Relaxed structures: AgSb3

Films of AgSb3 were cut with (10-10) or (11-20) faces. Each has the bulk's composition, and bare surfaces. The in-plane lattice was held at the bulk's, and all atoms relaxed.

AgSb3 (R-3m), relaxed in r2SCAN:
{"group": "R-3m", "cell": {"a": 4.209, "c": 20.585}, "sites": [["Ag", "3a", 0, 0, 0], ["Sb", "3b", 0, 0, 0.5], ["Sb", "6c", 0, 0, 0.2574]]}

AgSb3 (R-3m), relaxed in PBEsol:
{"group": "R-3m", "cell": {"a": 4.187, "c": 20.156}, "sites": [["Ag", "3a", 0, 0, 0], ["Sb", "3b", 0, 0, 0.5], ["Sb", "6c", 0, 0, 0.2593]]}

The (10-10) surface of AgSb3 (R-3m), 12.1 Å film, relaxed in r2SCAN:
40
Lattice="4.2102 0 0 0 20.5759 0 0 0 23.8771" pbc="T T F"
Sb 2.105 3.567 6.402
Ag 2.105 12.935 6.409
Sb 2.105 18.746 6.43
Sb 2.105 8.16 6.616
Sb 0 16.934 7.289
Sb 0 1.926 7.542
Ag 0 6.808 7.592
Sb 0 11.775 7.811
Sb 2.105 14.72 8.448
Sb 2.105 5.462 8.55
Ag 2.105 20.369 8.628
Sb 2.105 9.903 8.862
Sb 0 18.507 9.65
Ag 0 13.56 9.901
Sb 0 3.243 10.094
Sb 0 8.431 10.627
Sb 2.105 1.39 10.894
Sb 2.105 17.075 11.15
Ag 2.105 6.652 11.308
Sb 2.105 12.532 11.563
Sb 0 14.903 12.314
Ag 0 0.207 12.57
Sb 0 10.359 12.727
Sb 0 5.469 12.983
Sb 2.105 19.003 13.251
Sb 2.105 3.616 13.783
Ag 2.105 13.875 13.976
Sb 2.105 8.928 14.227
Sb 0 17.532 15.015
Ag 0 7.066 15.25
Sb 0 1.396 15.328
Sb 0 12.714 15.43
Sb 2.105 15.659 16.066
Ag 2.105 0.051 16.285
Sb 2.105 4.932 16.335
Sb 2.105 10.501 16.588
Sb 0 19.275 17.261
Sb 0 8.689 17.447
Sb 0 3.292 17.475
Ag 0 14.5 17.468

The (10-10) surface of AgSb3 (R-3m), 12.1 Å film, relaxed in PBEsol:
40
Lattice="4.1866 0 0 0 20.1559 0 0 0 23.8771" pbc="T T F"
Sb 2.093 3.257 6.494
Sb 2.093 7.866 6.638
Ag 2.093 13.006 6.564
Sb 2.093 18.845 6.822
Sb 0 1.534 7.537
Sb 0 16.881 7.491
Ag 0 6.599 7.79
Sb 0 11.703 7.783
Sb 2.093 14.766 8.626
Sb 2.093 5.119 8.695
Sb 2.093 9.79 8.722
Ag 2.093 0.002 9.181
Ag 0 13.395 9.927
Sb 0 18.315 9.97
Sb 0 3.185 10.095
Sb 0 8.266 10.43
Ag 2.093 6.64 11.26
Sb 2.093 16.691 11.283
Sb 2.093 1.569 11.41
Sb 2.093 12.257 11.471
Sb 0 14.618 12.406
Sb 0 5.15 12.467
Ag 0 0.078 12.617
Sb 0 10.184 12.594
Sb 2.093 18.608 13.448
Sb 2.093 3.534 13.782
Sb 2.093 8.559 13.907
Ag 2.093 13.479 13.95
Ag 0 6.717 14.696
Sb 0 1.6 15.182
Sb 0 17.084 15.155
Sb 0 12.109 15.251
Ag 2.093 0.12 16.087
Sb 2.093 15.172 16.094
Sb 2.093 5.184 16.34
Sb 2.093 9.993 16.386
Sb 0 8.03 17.055
Sb 0 19.009 17.239
Ag 0 13.869 17.313
Sb 0 3.461 17.383

The (11-20) surface of AgSb3 (R-3m), 12.6 Å film, relaxed in r2SCAN (doubtful: the cell's symmetry or starting geometry may have kept it from a lower structure):
24
Lattice="7.2766 0.0346 0 -2.4687 6.8618 0 0 0 23.4665" pbc="T T F"
Sb 3.638 0.017 6.392
Sb 0.991 1.712 6.619
Ag -1.234 3.431 6.552
Sb 3.817 5.185 6.619
Sb 4.866 1.664 8.429
Sb -0.058 5.233 8.429
Sb 2.404 3.448 8.48
Ag 0 0 8.595
Ag -1.234 3.431 10.573
Sb 3.638 0.017 10.699
Sb 0.995 1.629 10.774
Sb 3.813 5.267 10.774
Sb 5.047 1.836 12.692
Sb -0.24 5.06 12.692
Sb 2.404 3.448 12.767
Ag 0 0 12.893
Ag -1.234 3.431 14.872
Sb 3.638 0.017 14.986
Sb 1.176 1.802 15.037
Sb 3.632 5.095 15.037
Sb 5.051 1.754 16.847
Sb -0.243 5.142 16.847
Ag 0 0 16.914
Sb 2.404 3.448 17.075

The (11-20) surface of AgSb3 (R-3m), 12.6 Å film, relaxed in PBEsol (doubtful: the cell's symmetry or starting geometry may have kept it from a lower structure):
24
Lattice="7.1402 0.0001 0 -2.4548 6.8232 0 0 0 23.4665" pbc="T T F"
Sb 3.57 0 6.431
Ag -1.227 3.412 6.538
Sb 0.937 1.673 6.659
Sb 3.748 5.151 6.659
Sb 4.818 1.649 8.464
Sb 2.343 3.412 8.529
Sb -0.133 5.174 8.464
Ag 0 0 8.644
Ag -1.227 3.412 10.545
Sb 3.57 0 10.698
Sb 0.94 1.596 10.792
Sb 3.745 5.227 10.792
Sb 4.973 1.816 12.674
Sb -0.287 5.008 12.674
Sb 2.343 3.412 12.769
Ag 0 0 12.921
Ag -1.227 3.412 14.823
Sb 3.57 0 14.937
Sb 1.095 1.763 15.002
Sb 3.591 5.061 15.002
Sb 4.975 1.739 16.808
Sb -0.29 5.084 16.808
Ag 0 0 16.929
Sb 2.343 3.412 17.036
